Relaxed structures: Rb2WClBr5

In Rb2WClBr5, a fraction x of the Br atoms was replaced by I. Every composition used one cell of 9 atoms with 5 of these sites, and the atoms and the lattice relaxed.

Rb2WClBr5 (I4mm), relaxed in PBEsol (our DFT code):
{"group": "I4mm", "cell": {"a": 7.295, "c": 10.208}, "sites": [["Br", "2a", 0, 0, 0.5048], ["Br", "8c", 0.2438, 0.2438, 0.7499], ["Cl", "2a", 0, 0, 0.9814], ["Rb", "4b", 0, 0.5, 0.5], ["W", "2a", 0, 0, 0.7506]]}

Rb2WClBr5 (I4mm), relaxed in mBEEF (VASP):
{"group": "I4mm", "cell": {"a": 7.559, "c": 10.446}, "sites": [["Br", "2a", 0, 0, 0.5103], ["Br", "8c", 0.2365, 0.2365, 0.7498], ["Cl", "2a", 0, 0, 0.9762], ["Rb", "4b", 0, 0.5, 0.4998], ["W", "2a", 0, 0, 0.7508]]}

Rb2WClI2Br3 (Fmm2), relaxed in PBEsol (our DFT code):
{"group": "Fmm2", "cell": {"a": 10.652, "b": 10.711, "c": 10.435}, "sites": [["Br", "4a", 0, 0, 0.4895], ["Br", "8c", 0, 0.2353, 0.2492], ["Cl", "4a", 0, 0, 0.0239], ["I", "8d", 0.2443, 0, 0.7508], ["Rb", "8b", 0.25, 0.25, 0.0006], ["W", "4a", 0, 0, 0.2491]]}

Rb2WClI2Br3 (Fmm2), relaxed in mBEEF (VASP):
{"group": "Fmm2", "cell": {"a": 11.119, "b": 11.169, "c": 10.613}, "sites": [["Br", "4a", 0, 0, 0.5148], ["Br", "8d", 0.2279, 0, 0.7505], ["Cl", "4a", 0, 0, 0.9717], ["I", "8c", 0, 0.2456, 0.7494], ["Rb", "8b", 0.25, 0.25, 0.4996], ["W", "4a", 0, 0, 0.7509]]}

Rb2WClI3Br2 (Cm), relaxed in PBEsol (our DFT code):
{"group": "Cm", "cell": {"a": 10.152, "b": 11.073, "c": 7.462, "beta": 132.35}, "sites": [["Br", "2a", 0.01, 0.5, 0.4629], ["Br", "2a", 0.4719, 0, 0.9537], ["Cl", "2a", 0.0525, 0, 0.0633], ["I", "2a", 0.4765, 0.5, 0.5172], ["I", "4b", 0.2521, 0.2468, 0.0021], ["Rb", "4b", 0.2473, 0.2288, 0.4957], ["W", "2a", 0.2538, 0, 0.0072]]}

Rb2WClI3Br2 (Cm), relaxed in mBEEF (VASP):
{"group": "Cm", "cell": {"a": 10.386, "b": 11.604, "c": 7.683, "beta": 131.74}, "sites": [["Br", "2a", 0.0091, 0.5, 0.4457], ["Br", "2a", 0.4571, 0, 0.9369], ["Cl", "2a", 0.066, 0, 0.0757], ["I", "2a", 0.4787, 0.5, 0.5356], ["I", "4b", 0.2531, 0.2373, 0.0036], ["Rb", "4b", 0.2463, 0.2292, 0.496], ["W", "2a", 0.254, 0, 0.0071]]}

Rb2WClI4Br (I4mm), unstable to distortion according to a learned potential, relaxed in PBEsol (our DFT code):
{"group": "I4mm", "cell": {"a": 7.925, "c": 10.192}, "sites": [["Br", "2a", 0, 0, 0.5061], ["Cl", "2a", 0, 0, 0.9795], ["I", "8c", 0.2442, 0.2442, 0.75], ["Rb", "4b", 0, 0.5, 0.4999], ["W", "2a", 0, 0, 0.7507]]}

Rb2WClI4Br (I4mm), unstable to distortion according to a learned potential, relaxed in mBEEF (VASP):
{"group": "I4mm", "cell": {"a": 8.357, "c": 10.259}, "sites": [["Br", "2a", 0, 0, 0.5094], ["Cl", "2a", 0, 0, 0.9762], ["I", "8c", 0.2338, 0.2338, 0.75], ["Rb", "4b", 0, 0.5, 0.4999], ["W", "2a", 0, 0, 0.7509]]}

Rb2WClI5 (I4mm), unstable to distortion according to a learned potential, relaxed in PBEsol (our DFT code):
{"group": "I4mm", "cell": {"a": 7.932, "c": 10.592}, "sites": [["Cl", "2a", 0, 0, 0.9748], ["I", "2a", 0, 0, 0.4983], ["I", "8c", 0.2435, 0.2435, 0.7518], ["Rb", "4b", 0, 0.5, 0.0014], ["W", "2a", 0, 0, 0.7533]]}

Rb2WClI5 (I4mm), unstable to distortion according to a learned potential, relaxed in mBEEF (VASP):
{"group": "I4mm", "cell": {"a": 8.325, "c": 10.721}, "sites": [["Cl", "2a", 0, 0, 0.9714], ["I", "2a", 0, 0, 0.5018], ["I", "8c", 0.2336, 0.2336, 0.7517], ["Rb", "4b", 0, 0.5, 0.0014], ["W", "2a", 0, 0, 0.7538]]}
